Tetragonal HfZr2WO8 from first principles

This crystal was derived from Hf3TiO8 (P-4m2; itself made from HfO2 by substitution) by replacing Ti by W, then replacing 66.7% of the Hf by Zr in an ordered pattern.

PBEsol: plane-wave DFT (our DFT code), gave the structure
PET-OMat-S: machine-learned potential, relaxed for itself
LDA: plane-wave DFT (VASP), relaxed for itself

Computing times, on virtual CPUs of a shared Intel Xeon (Granite Rapids) server
Method | k-points | One run
PBEsol (our DFT code) | 9×9×3 | 1.8 min on 1 CPU
LDA (VASP) | 9×9×3 | not given
r2SCAN+D3(BJ) (our DFT code) | 9×9×3 | 74 s on 1 CPU
PET-OMat-S | n/a | under 1 s on 1 CPU
One run is the wall time to compute the 12-atom cell from scratch, at fixed geometry with those k-points, plus any analysis of its bands, orbitals and charges, which differs between methods.

The density of states is a broadened average over interpolated bands, and can be 20% or more from the value at the Fermi level itself.

The crystal is tetragonal (P-4m2). Its primitive cell in extended XYZ format, in Å:
12
Lattice="3.5625 0 0 0 3.5625 0 0 0 10.0431" pbc="T T T"
O 0 1.781 1.089
O 1.781 0 1.46
O 1.781 0 8.954
O 0 1.781 8.584
O 0 1.781 6.037
O 1.781 0 6.348
O 1.781 0 4.006
O 0 1.781 3.695
W 1.781 1.781 5.022
Hf 1.781 1.781 0
Zr 0 0 7.484
Zr 0 0 2.559

At 0 K, PET-OMat-S finds no imaginary vibration in a supercell of 48 atoms.

Formation energy (eV/atom): PBEsol gives −2.976
Volume per atom (Å³): PBEsol gives 10.62, PET-OMat-S gives 11.15, LDA gives 10.33
Bulk modulus (GPa): PET-OMat-S gives 186
Density of states within 0.4 eV of E_F (states/eV per atom): PBEsol gives 0.29, LDA gives 0.29

It has no band gap in PBEsol, and the states at the Fermi level are mainly W d.